Computed properties of Y2CrAlO6 (P4/mmm)

This crystal was modelled from Ac2CrAlO6 (P4/mmm) by replacing Ac by Y.

We optimised the atoms and lattice with plane-wave HSE06 in our DFT code, keeping the symmetry. For comparison we relaxed it with r2SCAN (our DFT code) and the machine-learned potential CHGNet 0.3.0.

Computing times, on virtual CPUs of a shared AMD EPYC server
Method | k-points | One run
HSE06 (our DFT code) | 5×5×7 | 68 s on 6 CPUs
r2SCAN (our DFT code) | 5×5×7 | 55 s on 1 CPU
r2SCAN+rVV10 (our DFT code) | 5×5×7 | 31 s on 1 CPU
mTASK (VASP) | 5×5×7 | not given
M05-2X (VASP) | 3×3×4 | not given
HSE06+BSE (VASP) | 5×5×7 | not given
CHGNet 0.3.0 | n/a | under 1 s on 1 CPU
PBEsol+DMFT (w2dynamics) | 12×8×8 | not given
One run is the wall time to compute the 10-atom cell from scratch, at fixed geometry with those k-points, plus any analysis of its bands, orbitals and charges, which differs between methods. The time of a method with +BSE in its name includes its semilocal bands and screening, but not the run whose gap it borrows. DMFT's k-points and times are for primitive cells, which can have fewer atoms, and one run covers its bands and all the iterations of its loop.

A machine-learned potential finds that this structure, once disturbed, distorts and gains at least 218 meV per atom. Bulk Y2CrAlO6 was computed with parallel spins. At its relaxed geometry under PBEsol, the lower of two antiparallel starts ends about 145 meV per magnetic atom lower, so the moment, gap and stability given are not the ground state's.

Property | Method and value
Band gap (eV) | HSE06 gives 2.76, r2SCAN gives 1.20
Formation energy (eV/atom) | HSE06 gives −3.077, r2SCAN gives −3.230
Spin moment per atom (μB) | HSE06 gives 0.30, r2SCAN gives 0.30
Volume per atom (Å³) | HSE06 gives 10.39, r2SCAN gives 10.45, CHGNet 0.3.0 gives 10.86

M05-2X typically makes a semiconductor's gap 2.1 eV too wide. The hybrid M05-2X in the program VASP disagrees on the band gap, giving 7.11 eV. AM05 in the program VASP disagrees on the band gap, giving 0.12 eV. Dynamical mean-field theory (PBEsol+DMFT in w2dynamics; U = 5.7 eV and J = 0.7 eV on Cr d; a static U of 8 eV on O p) describes the paramagnet at 600 K. Such results depend on U and J, and a gap is typically 0.6 eV off. The paramagnet is an insulator, whose states are 76% Cr d just below the gap and 9% just above. It has a gap of about 2.0 eV and unscreened d moments of up to 2.8 μB. Excitons were added by the Bethe-Salpeter equation (HSE06+BSE, in VASP), on r2SCAN bands moved rigidly to the gap of HSE06. In tests, such excitons' binding energies lay 10 to 90% above those of published calculations. The ions are held still. In a polar crystal their screening weakens the real binding, at times severalfold if it is well under 1 eV. In a magnet the binding energy is rough, and excitons that flip a spin are left out. In HSE06+BSE, the lowest direct exciton's binding energy is 2.29 eV. The binding energy counts from the smallest direct gap, and that exciton is dark or weak.

At 0 K, PBEsol in our DFT code finds it unstable in this magnetic order.

The crystal is tetragonal (P4/mmm). Its primitive cell in extended XYZ format, in Å:
10
Lattice="5.2675 0 0 0 5.2675 0 0 0 3.746" pbc="T T T"
O 0 0 1.873
O 2.634 2.634 1.873
O 1.29 1.29 0
O 3.977 3.977 0
O 3.977 1.29 0
O 1.29 3.977 0
Al 0 0 0
Cr 2.634 2.634 0
Y 0 2.634 1.873
Y 2.634 0 1.873